Crystal record: AuIn5Se8 (F-43m)

This crystal was derived from CuAl5Se8 (F-43m) by replacing Al by In, then replacing Cu by Au.

How was it computed?
We optimised the atoms and lattice with plane-wave r2SCAN in our DFT code, keeping the symmetry. For comparison we relaxed it with PBEsol (GPAW) and the machine-learned potential PET-OMAD-S.

Computing times, on virtual CPUs of a shared Intel Xeon (Granite Rapids) server
Method | k-points | One run
r2SCAN (our DFT code) | 5×5×5 | 4.8 min on 1 CPU
r2SCAN (VASP) | 5×5×5 | not given
PBEsol (GPAW) | 5×5×5 | not given
r2SCAN+D4 (VASP) | 5×5×5 | not given
HSE06 (VASP) | 3×3×3 | not given
PET-OMAD-S | n/a | under 1 s on 1 CPU
One run is the wall time to compute the 14-atom cell from scratch, at fixed geometry with those k-points, plus any analysis of its bands, orbitals and charges, which differs between methods.

The density of states is a broadened average over interpolated bands, and can be 20% or more from the value at the Fermi level itself.

Where are the atoms?
The crystal is cubic (F-43m). Its primitive cell in POSCAR format:
AuIn5Se8
1.0
0 5.6969 -5.6969
5.6969 5.6969 0
5.6969 0 -5.6969
In Au Se
5 1 8
Direct
0.25 0.25 0.25
0.869 0.869 0.3929
0.3929 0.869 0.869
0.869 0.3929 0.869
0.869 0.869 0.869
0.5 0.5 0.5
0.1158 0.1158 0.1158
0.1158 0.6527 0.1158
0.6527 0.1158 0.1158
0.1158 0.1158 0.6527
0.6309 0.6309 0.1072
0.1072 0.6309 0.6309
0.6309 0.1072 0.6309
0.6309 0.6309 0.6309

What is known of its stability?
At 0 K, PET-OMAD-S finds it unstable, with imaginary vibration at the zone centre (down to 69i cm⁻¹).

What does the calculation predict?
Method | Formation energy (eV/atom) | Volume per atom (Å³) | Density of states within 0.4 eV of E_F (states/eV per atom)
r2SCAN | −0.598 | 26.41 | 0.24
PBEsol | −0.436 | 25.91 | 0.25
PET-OMAD-S | −0.426 | 25.93 | n/a

It has no band gap in r2SCAN, and the states at the Fermi level are mainly Se p and Au d.